Cubic Mo6CuAg from first principles

Mo6CuAg was derived from Mo6IrAg (Pm-3; itself made from Mo3Ir by substitution) by replacing Ir by Cu.

Method
VASP relaxed the cell in r2SCAN, with PBE PAW potentials (Cu, Mo_sv, Ag), a 500 eV cutoff, Gaussian smearing of 0.1 eV. That geometry also served for LDA (GPAW). A copy was also relaxed with PBEsol (VASP) and the machine-learned potential MACE-MPA-0.

Computing times, on virtual CPUs of a shared Intel Xeon server
Method | k-points | One run
r2SCAN (VASP) | 7×7×7 | not given
r2SCAN (GPAW) | 7×7×7 | 1.8 min on 6 CPUs
PBEsol (VASP) | 7×7×7 | not given
LDA (GPAW) | 7×7×7 | 1.8 min on 2 CPUs
LAK (VASP) | 7×7×7 | not given
MACE-MPA-0 | n/a | under 1 s on 1 CPU
One run is the wall time to compute the 8-atom cell from scratch, at fixed geometry with those k-points, plus any analysis of its bands, orbitals and charges, which differs between methods.

The density of states is a broadened average over interpolated bands, and can be 20% or more from the value at the Fermi level itself.

Structure
The crystal is cubic (Pm-3). Its primitive cell in extended XYZ format, in Å:
8
Lattice="0 0 4.9627 0 -4.9627 0 4.9627 0 0" pbc="T T T"
Mo 2.481 -3.682 0
Mo 2.481 -1.281 0
Mo 1.281 0 2.481
Mo 3.682 0 2.481
Mo 0 -2.481 1.281
Mo 0 -2.481 3.682
Ag 0 0 0
Cu 2.481 -2.481 2.481

Stability
At 0 K, MACE-MPA-0 finds no imaginary vibration in a supercell of 64 atoms. In r2SCAN it is unstable against its elements.

Properties
Property | r2SCAN | PBEsol | MACE-MPA-0 | LDA
Formation energy (eV/atom) | 0.300 | 0.258 | 0.244 | n/a
Volume per atom (Å³) | 15.28 | 14.96 | 15.54 | n/a
Bulk modulus (GPa) | n/a | n/a | 287 | n/a
Density of states at E_F (states/eV per atom) | 0.71 | 0.76 | n/a | 0.78

It has no band gap in r2SCAN, and the states at the Fermi level are mainly Mo d.